Orthorhombic Zr3PbO from first principles

The starting structure is a calculated one from the Open Quantum Materials Database.

The geometry is from PBEsol (Quantum ESPRESSO, 60 Ry cutoff) under symmetry constraints. Values from the machine-learned potential SevenNet-0 and r2SCAN (VASP) follow a separate relaxation.

Computing times, on virtual CPUs of a shared Intel Xeon server
Method | k-points | One run
PBEsol (Quantum ESPRESSO) | 10×10×4 | 5 min on 16 CPUs
r2SCAN (VASP) | 10×10×4 | not given
OFR2 (VASP) | 10×10×4 | not given
SevenNet-0 | n/a | under 1 s on 1 CPU
One run is the wall time to compute the 10-atom cell from scratch, at fixed geometry with those k-points, plus any analysis of its bands, orbitals and charges, which differs between methods.

The density of states is a broadened average over interpolated bands, and can be 20% or more from the value at the Fermi level itself.

Formation energy (eV/atom): PBEsol gives −1.237, SevenNet-0 gives −1.110, r2SCAN gives −1.278
Volume per atom (Å³): PBEsol gives 18.19, SevenNet-0 gives 18.76, r2SCAN gives 18.69
Bulk modulus (GPa): SevenNet-0 gives 129
Density of states at E_F (states/eV per atom): PBEsol gives 0.75, r2SCAN gives 0.69

It has no band gap in PBEsol, and the states at the Fermi level are mainly Zr d.

At 0 K, SevenNet-0 finds no imaginary vibration in a supercell of 40 atoms.

The crystal is orthorhombic (Cmcm). Its primitive cell in POSCAR format:
Zr3PbO
1.0
1.7356 -5.8134 0
1.7356 5.8134 0
0 0 9.0168
O Zr Pb
2 6 2
Direct
0 0 0
0 0 0.5
0.9646 0.0354 0.25
0.0354 0.9646 0.75
0.6236 0.3764 0.0378
0.3764 0.6236 0.9622
0.3764 0.6236 0.5378
0.6236 0.3764 0.4622
0.2527 0.7473 0.25
0.7473 0.2527 0.75